Computed properties of In6Al2Sb3As5 (R3m)

This crystal was derived from In6Al2P3As5 (R3m; itself made from InAs by substitution) by replacing P by Sb.

How was it computed?
We optimised the atoms and lattice with plane-wave r2SCAN in VASP, keeping the symmetry. For comparison we relaxed it with PBEsol (VASP) and the machine-learned potential PET-OMat-S.

Computing times, on virtual CPUs of a shared AMD EPYC server
Method | k-points | One run
r2SCAN (VASP) | 7×7×7 | 4.8 min on 16 CPUs
PBEsol (VASP) | 7×7×7 | 2.8 min on 16 CPUs
HSE06 (VASP) | 4×4×4 | 2.7 h on 16 CPUs
PET-OMat-S | n/a | under 1 s on 1 CPU
One run is the wall time to compute the 16-atom cell from scratch, at fixed geometry with those k-points, plus any analysis of its bands, orbitals and charges, which differs between methods. Semilocal runs correct the energies, forces and stresses of HSE06 (VASP) for a coarse k-mesh, and a single run's time leaves them out.

Where are the atoms?
The crystal is trigonal (R3m). Its primitive cell in fractional coordinates:
a, b, c = 4.366, 4.366, 28.696 Å; α, β, γ = 94.36°, 94.36°, 60°
Al 0.3477 0.3477 0.0431
Al 0.8404 0.8404 0.5211
Sb 0.004 0.004 0.0121
Sb 0.8714 0.8714 0.6143
Sb 0.6248 0.6248 0.8743
As 0.3763 0.3763 0.1289
As 0.7506 0.7506 0.2517
As 0.1248 0.1248 0.3743
As 0.4992 0.4992 0.4977
As 0.2484 0.2484 0.7453
In 0.7197 0.7197 0.1592
In 0.0939 0.0939 0.2817
In 0.4682 0.4682 0.4045
In 0.2177 0.2177 0.6531
In 0.5918 0.5918 0.7753
In 0.9711 0.9711 0.9134

What does the calculation predict?
Property | r2SCAN | PBEsol | PET-OMat-S
Formation energy (eV/atom) | −0.328 | −0.151 | −0.189
Volume per atom (Å³) | 29.50 | 29.21 | 30.56
Bulk modulus (GPa) | n/a | n/a | 46

It has no band gap in r2SCAN.

What is known of its stability?
At 0 K, PET-OMat-S finds no imaginary vibration in a supercell of 64 atoms.